Tetragonal GdPd4B4 from first principles

The starting structure is that of SmRh4B4 (P42/nmc), with Sm replaced by Gd, and Rh replaced by Pd.

Method
VASP relaxed the atoms and the lattice in PBE+U, with PBE PAW potentials (B, Pd, Gd), a 520 eV cutoff, Gaussian smearing of 0.1 eV, U = 6 eV on Gd f and 5×5×4 k-points along the computed cell's own vectors. The spins are collinear and spin–orbit coupling is left out, so no moment has an orbital part. An atom's moment is the part within a sphere round it, so the atoms' moments needn't add up to the cell's. In a test, a search of spin orders like the one below ended with antiparallel spins for three in four known antiferromagnets, and with parallel ones for seven in eight ferromagnets.

Computing times, on virtual CPUs of a shared Intel Xeon server
Method | k-points | Work | Runs | Total CPU time
PBE+U (VASP) | 5×5×4 | 1 cell of 18 atoms, relaxed | 4 | 62 min
A total includes any relaxation, mostly from another method's geometry, and further runs for band edges, spin states, other properties or references, whose cells and meshes can differ.

The PBE+U formation energy is against the pure elements, each relaxed by the same method, and has no fitted corrections. In a test on known compounds, such values lay typically 0.05 eV per atom from measured enthalpies, and over 0.18 in one case of ten. It doesn't show whether the crystal is stable against other compounds.

Structure
The crystal is tetragonal, P42/nmc (No. 137, origin choice 1), with a = 5.407 Å, c = 7.682 Å. These and the sites are of the conventional cell, and the computed one has 18 atoms.

Element | Site | Position | Spin moment in PBE+U (μB)
B | 8g | 0.3419, 0, 0.3529 | 0.00
Pd | 8g | 0, 0.2506, 0.3563 | 0.01
Gd | 2a | 0, 0, 0 | 6.90

Results
Net spin moment of the 18-atom cell: PBE+U gives 14.48 μB
Formation energy: PBE+U gives −0.285 eV/atom
Volume: PBE+U gives 12.48 Å³ per atom

In PBE+U the state given has parallel spins, and no gap or one of under 0.1 eV. Its spins started with sizes of 7 μB on Gd. The crystal was first relaxed from a start with parallel spins, and one other pattern of signs was then tried at that geometry. The first state is the one given. The other had antiparallel spins that cancel, and lay within 1 meV per atom of Gd of it, above or below. So small a difference leaves the true order open. The relaxation kept the symmetry of the atoms and their starting spins. Any distortions of under 0.02 Å were then averaged out.